Triclinic SrP2Cr2O8 from first principles

The starting structure is that of BaNi2As2O8 (R-3), with Ni replaced by Cr, Ba replaced by Sr, and As replaced by P.

Method
VASP relaxed the atoms and the lattice in PBE+U, with PBE PAW potentials (O, P, Cr_pv, Sr_sv), a 520 eV cutoff, Gaussian smearing of 0.05 eV, U = 3.7 eV on Cr d and 6×6×6 k-points along the computed cell's own vectors. r2SCAN was run once at that geometry, with no U, from the same starting spins. Its potential for Cr has the 3p shell in the core. The spins are collinear and spin–orbit coupling is left out, so no moment has an orbital part. An atom's moment is the part within a sphere round it, so the atoms' moments needn't add up to the cell's. In a test, such moments on V to Ni lay typically 0.2 to 0.4 μB from measured ordered moments. In a test, a search of spin orders like the one below ended with antiparallel spins for three in four known antiferromagnets, and with parallel ones for seven in eight ferromagnets.

Computing times, on virtual CPUs of a shared server
Method | k-points | Work | Runs | Total CPU time
PBE+U (VASP) | 6×6×6 | 1 cell of 13 atoms, relaxed | 26 | 14 h
r2SCAN (VASP) | 6×6×6 | 1 cell of 13 atoms, fixed geometry | 1 | 61 min
A total includes any relaxation, mostly from another method's geometry, and further runs for band edges, spin states, other properties or references, whose cells and meshes can differ.

The PBE+U formation energy is against the pure elements, each relaxed by the same method but with no U on Cr. It includes the fitted corrections of Wang et al. (2021) that the Materials Project uses: −0.687 eV for each O and −1.999 eV for each Cr. In a test on known compounds, such values lay typically 0.05 eV per atom from measured enthalpies, and over 0.18 in one case of ten. It doesn't show whether the crystal is stable against other compounds.

Results
Net spin moment of the 13-atom cell: PBE+U gives 8.00 μB, r2SCAN gives 8.00 μB
Formation energy: PBE+U gives −2.709 eV/atom
Volume: PBE+U gives 13.61 Å³ per atom

In PBE+U the state given has parallel spins, and a gap at the computed k-points. Its spins started with sizes of 4 μB on Cr. The crystal was first relaxed from a start with parallel spins, and two other patterns of signs were then tried at that geometry. The first state was taken further. The nearest other had antiparallel spins that cancel, and lay within 1 meV per atom of Cr of it, above or below. So small a difference leaves the true order open. While the symmetry was kept, the lowest of these states had partly filled d levels and no gap. So it was relaxed again with no symmetry, which lets the d orbitals fill otherwise. That lowered it by 110 meV per atom, and gave the structure and values here. The orders weren't compared again. Any distortions of under 0.02 Å were then averaged out. The crystal started in the space group R-3 and ended in P1. That change may belong to this one state at 0 K, and need not be seen in a sample.

Structure
The crystal is triclinic, P1 (No. 1), with a = 4.897 Å, b = 5.063 Å, c = 7.978 Å, α = 87.2°, β = 78.3°, γ = 66.1°. These and the sites are of the conventional cell, and the computed one has 13 atoms.

Element | Site | Position | Spin moment in PBE+U (μB) | Spin moment in r2SCAN (μB)
O | 1a | 0.7141, 0.2128, 0.4257 | 0.00 | 0.00
O | 1a | 0.2256, 0.8171, 0.5742 | 0.00 | 0.00
O | 1a | 0.1511, 0.2065, 0.7846 | 0.00 | 0.01
O | 1a | 0.8255, 0.9187, 0.8494 | 0.01 | 0.02
O | 1a | 0.3891, 0.6689, 0.8608 | 0.00 | 0.01
O | 1a | 0.8446, 0.8000, 0.2114 | 0.00 | 0.01
O | 1a | 0.1474, 0.1171, 0.1705 | 0.01 | 0.03
O | 1a | 0.5891, 0.3403, 0.1381 | −0.01 | 0.00
P | 1a | 0.1490, 0.9002, 0.7639 | 0.01 | 0.02
P | 1a | 0.8292, 0.1084, 0.2381 | 0.01 | 0.01
Cr | 1a | 0.6668, 0.6874, 0.0255 | 3.75 | 3.73
Cr | 1a | 0.3494, 0.2942, 0.9641 | 3.74 | 3.73
Sr | 1a | 0.1273, 0.3997, 0.4698 | 0.00 | 0.00